Crystal record: Sn5S2Se4Te4 (P3m1)

Sn5S2Se4Te4 was modelled from Pt5S2Se4Te4 (P3m1; itself made from PtSe2 by substitution) by replacing Pt by Sn.

The geometry is from r2SCAN+D3(BJ) (VASP, 500 eV cutoff) under symmetry constraints. Single-point runs followed with the hybrid HSE06+D3(BJ) (VASP). Values from rev-vdW-DF2 (VASP) follow a separate relaxation.

Computing times, on virtual CPUs of a shared AMD EPYC server
Method | k-points | One run
r2SCAN+D3(BJ) (VASP) | 10×10×2 | 2.6 min on 12 CPUs
rev-vdW-DF2 (VASP) | 10×10×2 | 2.8 min on 12 CPUs
HSE06+D3(BJ) (VASP) | 10×10×2 | 2.1 h on 16 CPUs
One run is the wall time to compute the 15-atom cell from scratch, at fixed geometry with those k-points, plus any analysis of its bands, orbitals and charges, which differs between methods. HSE06+D3(BJ) (VASP) takes its exact exchange from every second k-point along each axis.

The cell's proportions changed by 24% as it relaxed. The formation energy's elemental references include the S8 molecule. HSE06+D3(BJ) tends to make a metal's bands too wide and its moments too large, so a GGA is often nearer to measurement. The density of states is a broadened average over interpolated bands, and can be 20% or more from the value at the Fermi level itself.

data_Sn5S2Se4Te4
_symmetry_space_group_name_H-M 'P3m1'
_symmetry_Int_Tables_number 156
_cell_length_a 3.904
_cell_length_b 3.904
_cell_length_c 31.757
_cell_angle_alpha 90
_cell_angle_beta 90
_cell_angle_gamma 120
loop_
_atom_site_label
_atom_site_fract_x
_atom_site_fract_y
_atom_site_fract_z
S1 0 0 0.3448
S2 0.6667 0.3333 0.6401
Se1 0 0 0.1571
Se2 0.6667 0.3333 0.0635
Se3 0.6667 0.3333 0.2546
Se4 0 0 0.5474
Te1 0.6667 0.3333 0.4458
Te2 0 0 0.7371
Te3 0 0 0.957
Te4 0.6667 0.3333 0.8525
Sn1 0.3333 0.6667 0.0146
Sn2 0.3333 0.6667 0.206
Sn3 0.3333 0.6667 0.389
Sn4 0.3333 0.6667 0.596
Sn5 0.3333 0.6667 0.7946

Property | Method and value
Formation energy (eV/atom) | r2SCAN+D3(BJ) gives −0.299, rev-vdW-DF2 gives −0.239
Volume per atom (Å³) | r2SCAN+D3(BJ) gives 27.94, rev-vdW-DF2 gives 27.59
Density of states within 0.4 eV of E_F (states/eV per atom) | r2SCAN+D3(BJ) gives 0.22, HSE06+D3(BJ) gives 0.15, rev-vdW-DF2 gives 0.38

It has no band gap in r2SCAN+D3(BJ). It has none in HSE06+D3(BJ) either.